Relaxed structures: Bi2In2Sb2Te9

In Bi2In2Sb2Te9, every Te atom was replaced by S or Se. Each began in the structure of Bi2In2Sb2Te9, and the atoms and the lattice relaxed within its symmetry.

Bi2In2Sb2Te9 (C2/m), relaxed in rev-vdW-DF2 (Quantum ESPRESSO):
{"group": "C2/m", "cell": {"a": 22.538, "b": 4.364, "c": 10.276, "beta": 103.06}, "sites": [["Bi", "4i", 0.2004, 0.5, 0.8032], ["In", "4i", 0.1306, 0.5, 0.1995], ["Sb", "4i", 0.0327, 0, 0.8016], ["Te", "2b", 0, 0.5, 0], ["Te", "4i", 0.0692, 0.5, 0.6302], ["Te", "4i", 0.0936, 0, 0.3603], ["Te", "4i", 0.1629, 0, 0.011], ["Te", "4i", 0.241, 0, 0.6352]]}

Bi2In2Sb2Te9 (C2/m), relaxed in SCAN+rVV10 (VASP):
{"group": "C2/m", "cell": {"a": 22.318, "b": 4.32, "c": 10.411, "beta": 102.36}, "sites": [["Bi", "4i", 0.2009, 0.5, 0.8031], ["In", "4i", 0.1293, 0.5, 0.1902], ["Sb", "4i", 0.034, 0, 0.8063], ["Te", "2b", 0, 0.5, 0], ["Te", "4i", 0.07, 0.5, 0.6364], ["Te", "4i", 0.0926, 0, 0.3475], ["Te", "4i", 0.1634, 0, 0.0098], ["Te", "4i", 0.2441, 0, 0.6425]]}

Bi2In2Sb2S9 (C2/m), relaxed in rev-vdW-DF2 (Quantum ESPRESSO):
{"group": "C2/m", "cell": {"a": 20.431, "b": 3.902, "c": 9.448, "beta": 102.84}, "sites": [["Bi", "4i", 0.2009, 0.5, 0.7986], ["In", "4i", 0.1297, 0.5, 0.1903], ["S", "2b", 0, 0.5, 0], ["S", "4i", 0.0686, 0.5, 0.6403], ["S", "4i", 0.0922, 0, 0.3372], ["S", "4i", 0.1642, 0, 0.0167], ["S", "4i", 0.2462, 0, 0.6505], ["Sb", "4i", 0.0317, 0, 0.7996]]}

Bi2In2Sb2S9 (C2/m), relaxed in SCAN+rVV10 (VASP):
{"group": "C2/m", "cell": {"a": 20.313, "b": 3.867, "c": 9.546, "beta": 102.65}, "sites": [["Bi", "4i", 0.2016, 0.5, 0.7994], ["In", "4i", 0.1287, 0.5, 0.1855], ["S", "2b", 0, 0.5, 0], ["S", "4i", 0.0691, 0.5, 0.6445], ["S", "4i", 0.0915, 0, 0.3309], ["S", "4i", 0.164, 0, 0.0186], ["S", "4i", 0.2471, 0, 0.6551], ["Sb", "4i", 0.0319, 0, 0.801]]}

Bi2In2Sb2Se9 (C2/m), relaxed in rev-vdW-DF2 (Quantum ESPRESSO):
{"group": "C2/m", "cell": {"a": 21.193, "b": 4.064, "c": 9.805, "beta": 102.78}, "sites": [["Bi", "4i", 0.2005, 0.5, 0.8003], ["In", "4i", 0.1302, 0.5, 0.1935], ["Sb", "4i", 0.0323, 0, 0.8008], ["Se", "2b", 0, 0.5, 0], ["Se", "4i", 0.069, 0.5, 0.6356], ["Se", "4i", 0.0929, 0, 0.3459], ["Se", "4i", 0.1636, 0, 0.0142], ["Se", "4i", 0.2443, 0, 0.6444]]}

Bi2In2Sb2Se9 (C2/m), relaxed in SCAN+rVV10 (VASP):
{"group": "C2/m", "cell": {"a": 21.069, "b": 4.022, "c": 9.911, "beta": 102.52}, "sites": [["Bi", "4i", 0.2012, 0.5, 0.8002], ["In", "4i", 0.1283, 0.5, 0.1868], ["Sb", "4i", 0.033, 0, 0.803], ["Se", "2b", 0, 0.5, 0], ["Se", "4i", 0.0695, 0.5, 0.6401], ["Se", "4i", 0.092, 0, 0.3379], ["Se", "4i", 0.1636, 0, 0.0153], ["Se", "4i", 0.2465, 0, 0.65]]}
